Computed properties of In7P6As (R3m)

The starting structure is that of InP (F-43m), with 1/7 of the P replaced by As in one ordered arrangement.

Method
Structure relaxed by PBEsol in the program VASP. Also run on that structure: LAK (VASP). Relaxed separately: the machine-learned potential PET-OMat-S.

Computing times, on virtual CPUs of a shared server
Method | k-points | One run
PBEsol (VASP) | 7×7×7 | 2.9 min on 8 CPUs
LAK (VASP) | 7×7×7 | 18 min on 12 CPUs
PET-OMat-S | n/a | under 1 s on 1 CPU
One run is the wall time to compute the 14-atom cell from scratch, at fixed geometry with those k-points, plus any analysis of its bands, orbitals and charges, which differs between methods.

The formation energy's elemental references include orthorhombic P.

Properties
Property | Method and value
Band gap (eV) | PBEsol gives 0.27, LAK gives 1.30
Formation energy (eV/atom) | PBEsol gives −0.198, PET-OMat-S gives −0.228
Volume per atom (Å³) | PBEsol gives 25.79, PET-OMat-S gives 26.89
Bulk modulus (GPa) | PET-OMat-S gives 57
Harmonic-mean electron mass (m_e) | LAK gives 0.102
Harmonic-mean hole mass (m_e) | LAK gives 0.27

The PBEsol gap is so narrow that the bands may be crossed or inverted.

Experiment
The measured band gap is 1.303 eV at 4 K (Merritt et al., 2014; on samples of about this composition whose sites are disordered), while PBEsol gives 0.27 eV.

Stability
At 0 K, PET-OMat-S finds no imaginary vibration in a supercell of 56 atoms.

Structure
data_In7P6As
_symmetry_space_group_name_H-M 'R3m'
_symmetry_Int_Tables_number 160
_cell_length_a 4.178
_cell_length_b 4.178
_cell_length_c 71.639
_cell_angle_alpha 90
_cell_angle_beta 90
_cell_angle_gamma 120
loop_
_atom_site_label
_atom_site_fract_x
_atom_site_fract_y
_atom_site_fract_z
P1 0 0 0.9637
P2 0 0 0.2498
P3 0 0 0.5359
P4 0 0 0.822
P5 0 0 0.1081
P6 0 0 0.6776
As1 0 0 0.3931
In1 0 0 0.9992
In2 0 0 0.2853
In3 0 0 0.5714
In4 0 0 0.8575
In5 0 0 0.1436
In6 0 0 0.4297
In7 0 0 0.7131